Relaxed structures from a DFT study of interstitial Mg in LiTaO3 (R3c)

They can include metastable forms and reference structures, such as a clean host or a free molecule. Learned potentials proposed many of the starting structures, and made any amorphous part.

A periodic cell (Li16MgO48Ta16, charge +2), relaxed in r2SCAN:
81
Lattice="5.1374 -8.8982 0 -5.1374 -8.8982 0 -5.1374 -2.9661 -9.201" pbc="T T T"
Li -2.548 -16.325 -9.123
Li -5.157 -11.88 -9.122
Li -0.004 -11.844 -9.119
Li -2.569 -7.416 -9.121
Ta -7.71 -10.389 -8.694
Ta -5.17 -14.853 -8.414
Ta -2.57 -10.348 -8.412
Ta -5.108 -5.953 -8.415
O -4.145 -19.523 -7.5
O -1.639 -15.074 -7.472
O -6.813 -15.034 -7.458
O -4.53 -13.29 -7.476
O -1.537 -11.681 -7.472
O -6.706 -11.629 -7.505
O -7.127 -8.896 -7.504
O -1.905 -8.833 -7.459
O -4.128 -7.283 -7.456
O -4.173 -16.158 -7.43
O -4.199 -10.554 -7.428
O -4.469 -4.432 -7.438
Li -7.684 -13.322 -6.859
Li -5.17 -8.888 -6.868
Li 0.013 -8.933 -6.857
Li -2.569 -13.347 -6.848
Li -7.691 -10.361 -6.281
Ta -2.557 -16.313 -6.169
Ta -5.139 -11.882 -6.167
Ta -0.008 -11.862 -6.166
Ta -2.569 -7.421 -6.132
O -3.476 -17.77 -5.181
O -3.21 -14.795 -5.189
O -6.162 -13.171 -5.182
O -0.994 -13.179 -5.183
O -3.508 -12.07 -5.181
O -5.95 -10.355 -5.184
O -0.614 -10.325 -5.186
O -3.579 -8.756 -5.169
O -6.068 -7.65 -5.178
O -0.911 -7.62 -5.164
O -3.223 -5.878 -5.17
O -3.427 -3.031 -5.177
Li -0.015 -14.834 -4.554
Li -2.556 -10.398 -4.56
Li 0.008 -5.919 -4.554
Mg 2.566 -10.384 -4.117
Ta -2.571 -13.352 -3.877
Ta -5.098 -8.889 -3.836
Ta -0.037 -8.873 -3.834
Ta -2.577 -4.496 -3.834
O -1.574 -14.676 -2.89
O -4.215 -13.547 -2.89
O 0.895 -13.545 -2.906
O -1.917 -11.822 -2.897
O -4.135 -10.252 -2.906
O -1.642 -9.117 -2.881
O -4.506 -7.372 -2.883
O 0.672 -7.354 -2.911
O -1.559 -5.767 -2.883
O -1.625 -18.051 -2.833
O 1.026 -10.183 -2.833
O -1.971 -2.923 -2.834
Li -2.572 -7.415 -2.372
Li 0.015 -11.845 -2.24
Li 2.581 -7.438 -2.241
Li -0.026 -2.968 -2.246
Ta -0.055 -14.809 -1.563
Ta -2.566 -10.449 -1.567
Ta 0.049 -5.902 -1.565
Ta 2.568 -10.386 -1.371
O -3.249 -8.867 -0.652
O -0.976 -7.281 -0.65
O -1.012 -16.138 -0.575
O -0.658 -13.292 -0.571
O -3.575 -11.724 -0.569
O -0.938 -10.605 -0.573
O -3.488 -6.104 -0.646
O 1.658 -6.136 -0.565
O -0.624 -4.407 -0.577
O 1.572 -11.733 -0.508
O 1.898 -8.848 -0.508
O -0.908 -1.672 -0.503

A periodic cell (Li16MgO48Ta16, charge +2), relaxed in r2SCAN:
81
Lattice="5.1374 -8.8982 0 -5.1374 -8.8982 0 -5.1374 -2.9661 -9.201" pbc="T T T"
Li -5.129 -11.934 -9.178
Li -7.702 -7.468 -9.184
Li -2.544 -7.465 -9.165
Li -5.138 -3.056 -9.173
Ta -2.58 -10.425 -8.684
Ta -5.122 -14.933 -8.486
Ta -7.699 -10.411 -8.487
Ta -5.123 -6.015 -8.481
O -4.203 -19.51 -7.493
O -4.099 -16.223 -7.508
O -6.766 -15.144 -7.518
O -1.651 -15.056 -7.506
O -4.44 -13.39 -7.506
O -6.682 -11.755 -7.523
O -1.606 -11.732 -7.509
O -4.15 -10.674 -7.518
O -1.965 -8.974 -7.505
O -7.03 -8.891 -7.521
O -4.145 -7.318 -7.489
O -4.511 -4.445 -7.526
Li -5.106 -8.966 -6.9
Li -0.017 -8.932 -6.91
Li -2.562 -4.54 -6.921
Mg -2.55 -13.399 -6.804
Ta -2.546 -16.43 -6.16
Ta -5.183 -11.906 -6.198
Ta 0.064 -11.905 -6.197
Li -2.518 -10.449 -6.157
Ta -2.559 -7.483 -6.178
O -3.168 -14.811 -5.27
O -1.024 -13.225 -5.268
O -3.435 -12.088 -5.283
O -3.561 -17.708 -5.199
O -6.131 -13.255 -5.227
O -5.769 -10.396 -5.214
O -0.739 -10.402 -5.231
O -3.499 -8.896 -5.217
O -6.031 -7.693 -5.212
O -0.913 -7.694 -5.222
O -3.211 -5.953 -5.224
O -3.481 -3.22 -5.205
Li -5.1 -14.901 -4.616
Li -5.145 -5.979 -4.63
Li -2.55 -1.538 -4.532
Li -2.575 -10.418 -4.099
Ta -5.112 -8.958 -3.873
Ta -0.015 -8.969 -3.872
Ta -2.558 -4.527 -3.896
Ta -2.555 -13.389 -3.841
O -1.617 -18.081 -2.927
O -1.555 -14.726 -2.933
O -4.221 -13.604 -2.949
O 0.925 -13.611 -2.93
O -1.925 -11.871 -2.88
O -4.104 -10.27 -2.876
O 1.014 -10.292 -2.945
O -1.633 -9.187 -2.864
O -4.458 -7.427 -2.929
O 0.635 -7.429 -2.934
O -1.568 -5.843 -2.914
O -1.91 -2.991 -2.931
Li -2.567 -16.394 -2.456
Li 0.011 -11.914 -2.278
Li -2.553 -7.494 -2.278
Li 0.011 -3.011 -2.279
Ta 0.042 -14.885 -1.614
Ta 2.587 -10.485 -1.611
Ta -0.029 -5.99 -1.612
Ta -2.563 -10.435 -1.479
O -0.969 -16.233 -0.651
O 1.909 -8.924 -0.665
O 1.66 -6.16 -0.661
O -0.623 -13.375 -0.615
O -3.555 -11.779 -0.572
O 1.569 -11.773 -0.622
O -0.91 -10.644 -0.561
O -3.221 -8.902 -0.57
O -0.992 -7.308 -0.611
O -3.472 -6.194 -0.614
O -0.633 -4.46 -0.616
O -0.928 -1.763 -0.609

A periodic cell (Li38MgO114Ta38, charge +2), relaxed in r2SCAN:
191
Lattice="7.706 10.3812 4.6005 12.8434 -1.483 -4.6005 -5.1374 11.8642 -4.6005" pbc="T T T"
Li 7.701 10.376 -9.157
O 8.346 8.947 -7.527
O 6.134 10.542 -7.52
O 8.641 11.65 -7.524
Li 5.136 8.892 -6.873
Li 10.267 8.905 -6.874
Li 7.709 13.342 -6.878
Ta 10.268 5.924 -6.185
Ta 2.622 10.409 -6.199
Ta 7.704 10.367 -6.178
Ta 10.277 14.827 -6.185
O 1.531 9.069 -5.29
O -0.876 10.219 -5.299
O 12.203 2.998 -5.223
O 9.266 4.604 -5.23
O 6.778 5.723 -5.217
O 11.916 5.717 -5.232
O 4.487 7.48 -5.233
O 9.628 7.459 -5.235
O 11.845 9.039 -5.198
O 6.695 9.058 -5.219
O 4.21 10.194 -5.212
O 9.35 10.163 -5.225
O 1.816 11.897 -5.238
O 7.064 11.914 -5.228
O 12.178 11.914 -5.194
O 4.113 13.486 -5.236
O 9.267 13.509 -5.229
O 6.776 14.621 -5.226
O 11.921 14.625 -5.223
O 9.629 16.363 -5.224
O 11.842 17.958 -5.217
Li 10.274 2.961 -4.572
Li 2.556 7.425 -4.598
Li 7.703 7.409 -4.57
Li 12.848 7.396 -4.579
Li 5.144 11.868 -4.559
Li 10.257 11.861 -4.576
Li 7.697 16.313 -4.591
Li 12.851 16.311 -4.57
Li -0.014 11.884 -4.121
Ta 10.285 -0.005 -3.895
Ta 7.706 4.443 -3.889
Ta 12.833 4.426 -3.9
Ta 5.14 8.881 -3.865
Ta 10.255 8.881 -3.875
Ta -2.566 13.348 -3.873
Ta 2.558 13.347 -3.883
Ta 7.686 13.353 -3.907
Ta 12.839 13.367 -3.869
Ta 10.292 17.785 -3.906
Ta 15.408 17.79 -3.876
Ta 0.004 8.904 -3.848
O 8.611 -0.194 -2.928
O 5.739 1.461 -2.912
O 10.917 1.523 -2.924
O 3.564 3.114 -2.921
O 8.708 3.119 -2.93
O 13.852 3.123 -2.931
O 6.054 4.207 -2.929
O 11.193 4.226 -2.925
O 3.209 5.975 -2.923
O 8.342 5.969 -2.922
O 13.486 5.97 -2.937
O 0.997 7.577 -2.94
O 6.13 7.562 -2.916
O 11.266 7.556 -2.932
O -1.654 8.701 -2.946
O 3.479 8.691 -2.932
O 8.611 8.676 -2.923
O 13.766 8.676 -2.937
O 0.635 10.432 -2.904
O 5.779 10.424 -2.924
O 10.9 10.426 -2.933
O 16.065 10.427 -2.931
O -1.554 12.028 -2.899
O 3.567 12.016 -2.936
O 8.696 12.024 -2.934
O 13.847 12.032 -2.927
O 0.924 13.122 -2.891
O 6.056 13.142 -2.927
O 16.328 13.145 -2.926
O 11.183 13.151 -2.931
O -1.911 14.874 -2.93
O 3.197 14.866 -2.93
O 8.355 14.89 -2.936
O 13.484 14.891 -2.917
O 1.004 16.465 -2.922
O 6.142 16.466 -2.926
O 11.268 16.48 -2.917
O 16.413 16.47 -2.925
O 3.49 17.583 -2.922
O 8.613 17.63 -2.932
O 13.761 17.59 -2.925
O 10.892 19.345 -2.936
Li 12.837 10.373 -2.371
Li 7.689 1.5 -2.309
Li -0.004 5.922 -2.329
Li 5.134 5.914 -2.268
Li 10.267 5.915 -2.277
Li 15.415 5.924 -2.282
Li 2.57 10.38 -2.271
Li 7.695 10.367 -2.279
Li 0.005 14.823 -2.273
Li 5.121 14.822 -2.272
Li 10.278 14.831 -2.269
Li 15.406 14.835 -2.269
Mg 7.712 19.284 -2.21
Li 5.16 0.001 -1.568
Ta 10.262 2.945 -1.593
Ta 0.012 2.957 -1.586
Ta 5.131 2.97 -1.587
Ta 2.579 7.408 -1.575
Ta 7.702 7.398 -1.575
Ta 12.846 7.371 -1.621
Ta 17.994 7.415 -1.583
Ta 5.126 11.858 -1.59
Ta 10.225 11.876 -1.623
Ta 15.432 11.875 -1.608
Ta 2.562 16.307 -1.573
Ta 7.71 16.263 -1.591
Ta 12.841 16.32 -1.573
Ta 5.073 20.778 -1.603
Ta -0.006 11.869 -1.493
O 12.167 8.937 -0.676
O 14.423 10.511 -0.666
O 11.927 11.689 -0.679
O 7.084 17.886 -0.693
O 1.921 0.04 -0.619
O 4.191 1.548 -0.632
O 1.671 2.741 -0.634
O 6.778 2.745 -0.632
O 4.481 4.473 -0.617
O 9.627 4.483 -0.624
O 1.564 6.092 -0.629
O 6.694 6.075 -0.626
O 11.837 6.084 -0.629
O 4.219 7.197 -0.625
O 9.349 7.195 -0.617
O 14.478 7.208 -0.627
O 1.932 8.945 -0.63
O 7.062 8.937 -0.623
O 17.341 8.941 -0.622
O 4.135 10.537 -0.626
O 9.275 10.542 -0.627
O 19.549 10.537 -0.62
O 1.654 11.666 -0.597
O 6.784 11.651 -0.628
O 17.061 11.654 -0.628
O 4.499 13.392 -0.625
O 9.624 13.398 -0.632
O 14.766 13.381 -0.623
O 1.558 14.989 -0.618
O 6.709 14.985 -0.614
O 11.836 14.997 -0.619
O 4.22 16.093 -0.633
O 9.35 16.107 -0.625
O 1.931 17.844 -0.624
O 4.149 19.435 -0.626
O 1.66 20.551 -0.63
Li 2.56 4.449 0.03
Li 7.695 4.435 0.031
Li 5.138 8.887 0.029
Li 10.261 8.884 0.004
Li 15.415 8.871 0.007
Li 7.706 13.338 0.042
Li 2.572 13.351 0.029
Li 12.843 13.364 0.026
Li 5.153 17.782 0.007
Ta 12.817 10.398 0.521
Ta 5.139 5.925 0.727
Ta 10.257 5.9 0.705
Ta 2.581 10.367 0.726
Ta 7.691 10.39 0.693
Ta 5.136 14.824 0.719
Ta 10.277 14.828 0.72
O 3.489 5.722 1.677
O 10.961 7.443 1.673
O 5.782 7.454 1.678
O 3.581 9.048 1.681
O 8.724 9.049 1.657
O 13.78 9.082 1.686
O 6.064 10.167 1.677
O 11.246 10.164 1.675
O 8.349 11.902 1.672
O 6.142 13.507 1.682
O 8.624 14.615 1.673
O 5.784 16.367 1.657
Li 7.7 7.402 2.327
Li 5.141 11.859 2.328
Li 10.277 11.864 2.294

A periodic cell (Li16MgO48Ta16, charge +2), relaxed in r2SCAN:
81
Lattice="5.1374 -8.8982 0 -5.1374 -8.8982 0 -5.1374 -2.9661 -9.201" pbc="T T T"
Li -5.228 -11.83 -9.171
Li -2.697 -7.397 -9.198
Ta -5.222 -14.811 -8.465
Ta -7.809 -10.35 -8.483
Ta -5.218 -5.899 -8.482
Li -7.828 -13.28 -8.45
Ta -2.641 -10.378 -8.448
O -4.261 -19.45 -7.466
O -4.232 -16.138 -7.495
O -1.719 -15.005 -7.514
O -6.908 -14.921 -7.496
O -4.581 -13.289 -7.496
O -6.84 -11.758 -7.519
O -1.665 -11.681 -7.457
O -4.307 -10.581 -7.495
O -7.121 -8.825 -7.516
O -2.008 -8.829 -7.499
O -4.206 -7.225 -7.513
O -4.442 -4.418 -7.484
Li -5.203 -8.872 -7.013
Li -2.65 -13.316 -6.902
Li -0.098 -8.908 -6.894
Li -2.661 -4.431 -6.387
Ta -2.656 -16.303 -6.221
Ta -5.235 -11.862 -6.187
Ta -0.063 -11.865 -6.213
Ta -2.647 -7.376 -6.192
O -3.608 -17.614 -5.197
O -3.307 -14.77 -5.23
O -6.242 -13.162 -5.169
O -1.092 -13.173 -5.238
O -3.606 -12.052 -5.202
O -5.903 -10.324 -5.206
O -0.667 -10.317 -5.223
O -3.644 -8.72 -5.21
O -6.138 -7.559 -5.195
O -0.986 -7.596 -5.231
O -3.275 -5.888 -5.151
O -3.587 -3.202 -5.154
Li -2.595 -10.381 -4.858
Li -0.066 -14.75 -4.607
Li 2.439 -10.418 -4.622
Li -0.097 -5.91 -4.548
Ta -5.246 -8.859 -4.01
Ta -2.669 -13.392 -3.935
Ta -0.056 -8.847 -3.929
Ta -2.627 -4.436 -3.786
O -1.96 -11.815 -2.974
O -1.637 -14.652 -2.915
O 0.83 -13.556 -2.874
O -4.275 -13.539 -2.906
O 0.941 -10.183 -2.914
O -1.712 -9.062 -2.946
O 0.578 -7.339 -2.918
O -1.64 -5.768 -2.861
O -2.004 -2.904 -2.857
O -1.638 -17.974 -2.792
O -4.281 -10.144 -2.819
O -4.612 -7.461 -2.776
Li -0.041 -11.846 -2.351
Li -2.632 -7.391 -2.261
Li 2.481 -7.38 -2.267
Li -0.088 -2.983 -2.255
Ta -2.572 -10.427 -1.794
Ta -0.104 -14.752 -1.571
Ta 2.411 -10.364 -1.576
Ta -0.051 -5.931 -1.553
Mg -5.177 -8.885 -1.105
O -1.078 -16.159 -0.611
O -0.776 -13.281 -0.573
O 1.453 -11.701 -0.599
O -3.616 -11.599 -0.591
O -1.05 -10.566 -0.582
O -3.253 -8.873 -0.615
O 1.829 -8.838 -0.583
O -1.072 -7.225 -0.584
O -3.602 -6.127 -0.583
O 1.589 -6.13 -0.594
O -0.67 -4.356 -0.616
O -1.018 -1.634 -0.59
Li 2.518 -13.333 -0.015

A periodic cell (Li16MgO48Ta16, charge +2), relaxed in HSE06:
81
Lattice="5.1374 -8.8982 0 -5.1374 -8.8982 0 -5.1374 -2.9661 -9.201" pbc="T T T"
Li -5.127 -11.936 -9.188
Li -7.7 -7.469 -9.191
Li -2.544 -7.466 -9.173
Li -5.137 -3.055 -9.187
Ta -2.58 -10.427 -8.682
Ta -5.121 -14.932 -8.482
Ta -7.698 -10.416 -8.487
Ta -5.126 -6.013 -8.479
O -4.19 -19.526 -7.495
O -4.105 -16.212 -7.507
O -6.758 -15.151 -7.516
O -1.645 -15.07 -7.507
O -4.456 -13.391 -7.502
O -6.677 -11.741 -7.52
O -1.606 -11.718 -7.5
O -4.138 -10.68 -7.514
O -1.98 -8.979 -7.499
O -7.045 -8.898 -7.517
O -4.143 -7.3 -7.485
O -4.53 -4.445 -7.522
Li -5.106 -8.967 -6.91
Li -0.02 -8.94 -6.919
Li -2.563 -4.541 -6.927
Mg -2.551 -13.401 -6.806
Ta -2.55 -16.432 -6.163
Ta -5.182 -11.906 -6.196
Ta 0.058 -11.899 -6.192
Li -2.524 -10.446 -6.164
Ta -2.556 -7.483 -6.178
O -3.151 -14.812 -5.27
O -1.029 -13.214 -5.268
O -3.442 -12.101 -5.278
O -3.565 -17.691 -5.196
O -6.132 -13.238 -5.222
O -5.747 -10.402 -5.21
O -0.719 -10.403 -5.224
O -3.502 -8.877 -5.212
O -6.043 -7.706 -5.208
O -0.923 -7.703 -5.218
O -3.193 -5.956 -5.222
O -3.494 -3.228 -5.203
Li -5.099 -14.902 -4.627
Li -5.143 -5.982 -4.638
Li -2.549 -1.538 -4.542
Li -2.571 -10.421 -4.106
Ta -5.11 -8.963 -3.869
Ta -0.012 -8.968 -3.87
Ta -2.559 -4.526 -3.897
Ta -2.555 -13.395 -3.839
O -1.607 -18.092 -2.926
O -1.552 -14.711 -2.928
O -4.208 -13.616 -2.946
O 0.94 -13.622 -2.927
O -1.94 -11.875 -2.879
O -4.102 -10.259 -2.872
O 1.016 -10.275 -2.938
O -1.622 -9.194 -2.865
O -4.477 -7.43 -2.927
O 0.622 -7.43 -2.932
O -1.567 -5.824 -2.91
O -1.927 -2.994 -2.928
Li -2.566 -16.396 -2.464
Li 0.012 -11.916 -2.289
Li -2.557 -7.494 -2.291
Li 0.01 -3.015 -2.291
Ta 0.041 -14.883 -1.611
Ta 2.586 -10.486 -1.608
Ta -0.032 -5.989 -1.61
Ta -2.558 -10.436 -1.483
O 1.926 -8.926 -0.663
O 1.649 -6.173 -0.657
O -0.972 -16.216 -0.646
O -0.607 -13.378 -0.615
O -3.558 -11.762 -0.569
O 1.568 -11.757 -0.62
O -0.921 -10.653 -0.562
O -3.201 -8.907 -0.57
O -0.994 -7.292 -0.609
O -3.483 -6.206 -0.612
O -0.617 -4.463 -0.616
O -0.938 -1.77 -0.61

A periodic cell (Li16MgO48Ta16, charge +1, net moment 1 μB), relaxed in HSE06:
81
Lattice="5.1374 -8.8982 0 -5.1374 -8.8982 0 -5.1374 -2.9661 -9.201" pbc="T T T"
Li -5.121 -11.944 -9.19
Li -2.543 -7.473 -9.166
Li -5.143 -3.033 -9.199
Ta -2.57 -10.442 -8.704
Ta -5.102 -14.952 -8.512
Ta -7.708 -10.413 -8.496
Ta -5.122 -6 -8.48
O -4.201 -19.53 -7.503
O -4.102 -16.224 -7.499
O -6.762 -15.135 -7.516
O -1.648 -15.073 -7.516
O -4.479 -13.399 -7.477
O -6.684 -11.735 -7.52
O -1.605 -11.73 -7.492
O -4.149 -10.673 -7.479
O -1.987 -8.966 -7.474
O -7.044 -8.896 -7.517
O -4.145 -7.297 -7.492
O -4.527 -4.449 -7.519
Li -5.101 -8.961 -6.907
Li -0.036 -8.949 -6.937
Li -2.544 -4.549 -6.914
Mg -2.559 -13.408 -6.819
Ta -2.545 -16.438 -6.167
Ta -5.162 -11.894 -6.23
Ta 0.045 -11.897 -6.186
Li -2.609 -10.414 -6.184
Ta -2.523 -7.486 -6.214
O -3.151 -14.81 -5.269
O -1.021 -13.223 -5.259
O -3.431 -12.103 -5.278
O -3.558 -17.694 -5.192
O -6.12 -13.211 -5.188
O -5.772 -10.397 -5.206
O -0.718 -10.396 -5.23
O -3.506 -8.865 -5.191
O -6.048 -7.702 -5.216
O -0.904 -7.696 -5.208
O -3.186 -5.957 -5.22
O -3.498 -3.227 -5.208
Li -5.093 -14.895 -4.649
Li -5.119 -5.976 -4.6
Li -2.546 -1.548 -4.534
Li -2.55 -10.443 -4.117
Ta -5.098 -8.987 -3.901
Ta -0.009 -8.954 -3.868
Ta -2.542 -4.547 -3.93
Ta -2.563 -13.398 -3.843
O -1.611 -18.097 -2.932
O -1.567 -14.716 -2.927
O -4.209 -13.616 -2.938
O 0.918 -13.626 -2.943
O -1.934 -11.872 -2.889
O -4.097 -10.271 -2.873
O 1.008 -10.274 -2.94
O -1.621 -9.193 -2.866
O -4.508 -7.443 -2.905
O 0.639 -7.432 -2.922
O -1.557 -5.848 -2.911
O -1.962 -3.02 -2.885
Li -2.534 -16.404 -2.431
Li 0.041 -11.94 -2.316
Li -2.586 -7.499 -2.321
Li -0.006 -3.022 -2.297
Ta 0.062 -14.876 -1.639
Ta 2.607 -10.475 -1.633
Ta -0.039 -5.992 -1.603
Ta -2.554 -10.443 -1.489
O 1.923 -8.919 -0.658
O -0.965 -16.192 -0.62
O -0.619 -13.372 -0.607
O -3.559 -11.765 -0.573
O 1.561 -11.739 -0.587
O -0.927 -10.646 -0.561
O -3.198 -8.904 -0.576
O -0.988 -7.302 -0.6
O -3.464 -6.205 -0.615
O 1.641 -6.162 -0.643
O -0.619 -4.462 -0.62
O -0.922 -1.765 -0.605
Li -2.55 -4.487 -0.004

A periodic cell (Li16MgO48Ta16, charge +2), relaxed in DD-RSH-CAM:
81
Lattice="5.1374 -8.8982 0 -5.1374 -8.8982 0 -5.1374 -2.9661 -9.201" pbc="T T T"
Li -5.126 -11.937 -9.195
Li -7.7 -7.468 -9.199
Li -2.545 -7.465 -9.18
Li -5.137 -3.056 -9.195
Ta -2.581 -10.429 -8.679
Ta -5.119 -14.93 -8.483
Ta -7.698 -10.418 -8.489
Ta -5.127 -6.009 -8.48
O -4.18 -19.543 -7.491
O -4.099 -16.197 -7.505
O -6.745 -15.165 -7.514
O -1.64 -15.07 -7.503
O -4.459 -13.397 -7.496
O -6.667 -11.726 -7.518
O -1.61 -11.711 -7.489
O -4.125 -10.691 -7.506
O -1.997 -8.986 -7.491
O -7.063 -8.901 -7.514
O -4.138 -7.281 -7.483
O -4.546 -4.446 -7.52
Li -5.107 -8.964 -6.919
Li -0.018 -8.941 -6.928
Li -2.562 -4.542 -6.934
Mg -2.551 -13.402 -6.802
Ta -2.549 -16.429 -6.166
Ta -5.178 -11.906 -6.198
Ta 0.054 -11.902 -6.194
Li -2.525 -10.446 -6.167
Ta -2.556 -7.482 -6.181
O -3.136 -14.81 -5.273
O -1.038 -13.204 -5.272
O -3.448 -12.117 -5.282
O -3.571 -17.671 -5.193
O -6.138 -13.219 -5.218
O -5.729 -10.407 -5.208
O -0.704 -10.405 -5.224
O -3.507 -8.861 -5.211
O -6.055 -7.719 -5.206
O -0.934 -7.715 -5.216
O -3.175 -5.96 -5.217
O -3.509 -3.242 -5.199
Li -5.099 -14.901 -4.635
Li -5.143 -5.985 -4.646
Li -2.55 -1.537 -4.549
Li -2.571 -10.419 -4.108
Ta -5.111 -8.963 -3.872
Ta -0.011 -8.966 -3.873
Ta -2.56 -4.525 -3.898
Ta -2.554 -13.396 -3.842
O -1.597 -18.105 -2.926
O -1.546 -14.695 -2.925
O -4.195 -13.629 -2.943
O 0.952 -13.638 -2.921
O -1.956 -11.876 -2.881
O 1.021 -10.258 -2.937
O -4.094 -10.244 -2.874
O -1.613 -9.207 -2.866
O -4.496 -7.435 -2.922
O 0.605 -7.433 -2.929
O -1.559 -5.806 -2.905
O -1.945 -2.996 -2.925
Li -2.566 -16.397 -2.473
Li 0.013 -11.916 -2.298
Li -2.557 -7.493 -2.301
Li 0.01 -3.015 -2.299
Ta 0.04 -14.884 -1.611
Ta 2.586 -10.484 -1.61
Ta -0.031 -5.988 -1.61
Ta -2.557 -10.436 -1.485
O 1.944 -8.929 -0.656
O -0.981 -16.199 -0.638
O -0.589 -13.38 -0.612
O -3.564 -11.743 -0.566
O 1.562 -11.741 -0.618
O -0.932 -10.666 -0.558
O -3.182 -8.912 -0.567
O -1.001 -7.276 -0.607
O -3.494 -6.22 -0.608
O 1.638 -6.19 -0.649
O -0.6 -4.465 -0.612
O -0.949 -1.782 -0.609

A periodic cell (Li16MgO48Ta16, charge +1, net moment 1 μB), relaxed in DD-RSH-CAM:
81
Lattice="5.1374 -8.8982 0 -5.1374 -8.8982 0 -5.1374 -2.9661 -9.201" pbc="T T T"
Li -5.126 -11.919 -9.176
Li -2.536 -7.469 -9.183
Li -5.15 -3.033 -9.199
Ta -2.573 -10.422 -8.686
Ta -5.121 -14.926 -8.478
Ta -7.711 -10.435 -8.482
Ta -5.123 -6.003 -8.475
O -6.713 -11.734 -7.554
O -4.202 -19.538 -7.493
O -4.108 -16.196 -7.503
O -6.749 -15.157 -7.508
O -1.64 -15.067 -7.502
O -4.454 -13.394 -7.497
O -1.592 -11.719 -7.504
O -4.089 -10.667 -7.521
O -1.981 -8.972 -7.496
O -7.072 -8.9 -7.515
O -4.142 -7.29 -7.488
O -4.53 -4.453 -7.52
Li -5.117 -8.979 -6.924
Li -0.023 -8.943 -6.937
Li -2.533 -4.524 -6.899
Mg -2.548 -13.386 -6.781
Ta -2.547 -16.43 -6.166
Ta -5.174 -11.882 -6.222
Ta 0.054 -11.905 -6.19
Li -2.538 -10.455 -6.174
Ta -2.562 -7.485 -6.181
O -3.14 -14.818 -5.273
O -1.014 -13.221 -5.278
O -3.359 -12.123 -5.253
O -3.574 -17.674 -5.194
O -6.183 -13.27 -5.177
O -5.748 -10.391 -5.205
O -0.705 -10.409 -5.219
O -3.506 -8.873 -5.217
O -6.054 -7.714 -5.206
O -0.938 -7.714 -5.212
O -3.203 -5.985 -5.212
O -3.51 -3.232 -5.196
Li -5.11 -14.882 -4.637
Li -5.143 -5.974 -4.611
Li -2.543 -1.543 -4.551
Li -2.574 -10.46 -4.12
Ta -5.11 -8.977 -3.879
Ta -0.012 -8.965 -3.873
Ta -2.507 -4.53 -3.933
Ta -2.574 -13.374 -3.849
O -1.598 -18.107 -2.924
O -1.54 -14.695 -2.945
O -4.203 -13.626 -2.943
O 0.942 -13.645 -2.932
O -1.945 -11.879 -2.857
O -4.096 -10.259 -2.879
O 1.017 -10.258 -2.933
O -1.617 -9.209 -2.87
O -4.495 -7.448 -2.931
O 0.612 -7.438 -2.927
O -1.568 -5.833 -2.882
O -1.952 -2.997 -2.911
Li -2.548 -16.379 -2.461
Li 0.027 -11.937 -2.305
Li -2.569 -7.489 -2.287
Li 0.003 -3.021 -2.307
Ta 0.051 -14.861 -1.637
Ta 2.588 -10.484 -1.612
Ta -0.042 -5.994 -1.605
Ta -2.556 -10.435 -1.487
O -0.981 -16.189 -0.66
O 1.944 -8.927 -0.66
O 1.64 -6.182 -0.658
O -0.589 -13.367 -0.614
O -3.561 -11.744 -0.563
O 1.561 -11.736 -0.612
O -0.935 -10.652 -0.55
O -3.199 -8.905 -0.592
O -0.99 -7.282 -0.602
O -3.494 -6.215 -0.625
O -0.601 -4.463 -0.612
O -0.948 -1.781 -0.607
Li -2.566 -4.512 -0.003
